Relaxed structures: Tl2TiF6

In Tl2TiF6, every Tl atom was replaced by Na, Rb or Cs. Each began in the structure of Tl2TiF6, and the atoms and the lattice relaxed within its symmetry.

Tl2TiF6 (P-3m1), relaxed in PBE (Quantum ESPRESSO):
{"group": "P-3m1", "cell": {"a": 6.039, "c": 4.982}, "sites": [["F", "6i", 0.1497, 0.2993, 0.7865], ["Ti", "1a", 0, 0, 0], ["Tl", "2d", "1/3", "2/3", 0.3079]]}

Tl2TiF6 (P-3m1), relaxed in LDA+U (SIESTA):
{"group": "P-3m1", "cell": {"a": 5.784, "c": 4.575}, "sites": [["F", "6i", 0.156, 0.312, 0.7716], ["Ti", "1a", 0, 0, 0], ["Tl", "2d", "1/3", "2/3", 0.2984]]}

Na2TiF6 (P-3m1), unstable to distortion according to a learned potential, relaxed in PBE (Quantum ESPRESSO):
{"group": "P-3m1", "cell": {"a": 5.524, "c": 4.534}, "sites": [["F", "6i", 0.1623, 0.3247, 0.7649], ["Na", "2d", "1/3", "2/3", 0.3714], ["Ti", "1a", 0, 0, 0]]}

Na2TiF6 (P-3m1), unstable to distortion according to a learned potential, relaxed in LDA+U (SIESTA):
{"group": "P-3m1", "cell": {"a": 5.315, "c": 4.217}, "sites": [["F", "6i", 0.1693, 0.3386, 0.7557], ["Na", "2d", "1/3", "2/3", 0.3224], ["Ti", "1a", 0, 0, 0]]}

Rb2TiF6 (P-3m1), relaxed in PBE (Quantum ESPRESSO):
{"group": "P-3m1", "cell": {"a": 6.036, "c": 4.949}, "sites": [["F", "6i", 0.1499, 0.2997, 0.7858], ["Rb", "2d", "1/3", "2/3", 0.3008], ["Ti", "1a", 0, 0, 0]]}

Rb2TiF6 (P-3m1), relaxed in LDA+U (SIESTA):
{"group": "P-3m1", "cell": {"a": 5.759, "c": 4.553}, "sites": [["F", "6i", 0.1568, 0.3135, 0.7719], ["Rb", "2d", "1/3", "2/3", 0.29], ["Ti", "1a", 0, 0, 0]]}

Cs2TiF6 (P-3m1), relaxed in PBE (Quantum ESPRESSO):
{"group": "P-3m1", "cell": {"a": 6.304, "c": 5.192}, "sites": [["Cs", "2d", "1/3", "2/3", 0.2983], ["F", "6i", 0.1435, 0.2869, 0.795], ["Ti", "1a", 0, 0, 0]]}

Cs2TiF6 (P-3m1), relaxed in LDA+U (SIESTA):
{"group": "P-3m1", "cell": {"a": 6.025, "c": 4.716}, "sites": [["Cs", "2d", "1/3", "2/3", 0.293], ["F", "6i", 0.1497, 0.2994, 0.7785], ["Ti", "1a", 0, 0, 0]]}

Cs2TiF6 (P-3m1), held on the lattice of Tl2TiF6, relaxed in PBE (Quantum ESPRESSO):
{"group": "P-3m1", "cell": {"a": 6.039, "c": 4.982}, "sites": [["Cs", "2d", "1/3", "2/3", 0.305], ["F", "6i", 0.1489, 0.2978, 0.7872], ["Ti", "1a", 0, 0, 0]]}

Cs2TiF6 (P-3m1), held on the lattice of Tl2TiF6, relaxed in LDA+U (SIESTA):
{"group": "P-3m1", "cell": {"a": 5.783, "c": 4.574}, "sites": [["Cs", "2d", "1/3", "2/3", 0.2887], ["F", "6i", 0.1545, 0.309, 0.7718], ["Ti", "1a", 0, 0, 0]]}
